Relaxed structures: RuAl2

Films of RuAl2 with (001) faces were cut to different thicknesses. Each has the bulk's composition, and bare surfaces. The in-plane lattice was held at the bulk's, and all atoms relaxed.

The (001) surface of RuAl2 (Fddd), 4.4 Å film, relaxed in r2SCAN (our DFT code):
6
Lattice="4.632 0.0013 0 -2.242 4.0533 0 0 0 15.1924" pbc="T T F"
Ru 2.316 0.001 6.549
Al 0.026 1.31 6.458
Al 2.364 2.745 6.458
Ru 0 0 8.644
Al 2.342 1.31 8.734
Al 0.048 2.744 8.734

The (001) surface of RuAl2 (Fddd), 4.4 Å film, relaxed in PBEsol (GPAW):
6
Lattice="4.6354 -0.0003 0 -2.245 4.0555 0 0 0 15.1924" pbc="T T F"
Al 0.026 1.314 6.451
Al 2.364 2.741 6.451
Ru 2.318 0 6.555
Ru 0 0 8.638
Al 2.344 1.314 8.742
Al 0.047 2.742 8.742

The (001) surface of RuAl2 (Fddd), 6.6 Å film, relaxed in r2SCAN (our DFT code):
9
Lattice="4.632 0.0013 0 -2.242 4.0533 0 0 0 17.3849" pbc="T T F"
Al 0.022 1.321 6.439
Al 2.368 2.734 6.439
Ru 2.316 0.001 6.562
Ru 0 0 8.692
Al 2.365 1.337 8.692
Al 0.025 2.717 8.692
Ru -1.121 2.027 10.823
Al 1.145 0.658 10.946
Al 1.245 3.396 10.946

The (001) surface of RuAl2 (Fddd), 6.6 Å film, relaxed in PBEsol (GPAW):
9
Lattice="4.6354 -0.0003 0 -2.245 4.0555 0 0 0 17.3849" pbc="T T F"
Al 0.019 1.321 6.429
Al 2.371 2.734 6.429
Ru 2.318 0 6.569
Ru 0 0 8.692
Al 2.364 1.339 8.692
Al 0.026 2.717 8.692
Ru -1.123 2.028 10.816
Al 1.147 0.657 10.956
Al 1.244 3.398 10.956

The (001) surface of RuAl2 (Fddd), 8.8 Å film, relaxed in r2SCAN (our DFT code):
12
Lattice="4.632 0.0013 0 -2.242 4.0533 0 0 0 19.5773" pbc="T T F"
Al 0.026 1.319 6.429
Al 2.364 2.735 6.429
Ru 2.316 0.001 6.564
Ru 0 0 8.701
Al 2.37 1.344 8.678
Al 0.02 2.71 8.678
Al 1.141 0.684 10.9
Ru -1.121 2.027 10.876
Al 1.249 3.371 10.9
Ru 1.195 2.027 13.013
Al 3.485 0.709 13.148
Al -1.095 3.346 13.148

The (001) surface of RuAl2 (Fddd), 8.8 Å film, relaxed in PBEsol (GPAW):
12
Lattice="4.6354 -0.0003 0 -2.245 4.0555 0 0 0 19.5773" pbc="T T F"
Al 0.024 1.319 6.418
Al 2.366 2.736 6.418
Ru 2.318 0 6.568
Ru 0 0 8.7
Al 2.371 1.347 8.677
Al 0.019 2.708 8.677
Al 1.142 0.681 10.9
Ru -1.123 2.028 10.877
Al 1.249 3.375 10.9
Ru 1.195 2.028 13.009
Al 3.488 0.708 13.159
Al -1.098 3.347 13.159

The (001) surface of RuAl2 (Fddd), 11.0 Å film, relaxed in r2SCAN (our DFT code):
15
Lattice="4.632 0.0013 0 -2.242 4.0533 0 0 0 21.7697" pbc="T T F"
Al 0.026 1.317 6.421
Al 2.364 2.738 6.421
Ru 2.316 0.001 6.56
Ru 0 0 8.704
Al 2.371 1.345 8.673
Al 0.019 2.709 8.673
Al 1.141 0.693 10.885
Ru -1.121 2.027 10.885
Al 1.249 3.361 10.885
Al 3.466 0.7 13.097
Ru 1.195 2.027 13.066
Al -1.076 3.355 13.097
Ru 2.316 0.001 15.21
Al 0.056 1.366 15.348
Al 2.334 2.688 15.348

The (001) surface of RuAl2 (Fddd), 11.0 Å film, relaxed in PBEsol (GPAW):
15
Lattice="4.6354 -0.0003 0 -2.245 4.0555 0 0 0 21.7697" pbc="T T F"
Al 0.026 1.317 6.409
Al 2.365 2.738 6.409
Ru 2.318 0 6.562
Ru 0 0 8.702
Al 2.372 1.348 8.672
Al 0.018 2.707 8.672
Al 1.141 0.693 10.885
Ru -1.123 2.028 10.885
Al 1.249 3.362 10.885
Al 3.471 0.7 13.098
Ru 1.195 2.028 13.068
Al -1.08 3.355 13.098
Ru 2.318 0 15.207
Al 0.055 1.367 15.361
Al 2.335 2.688 15.361
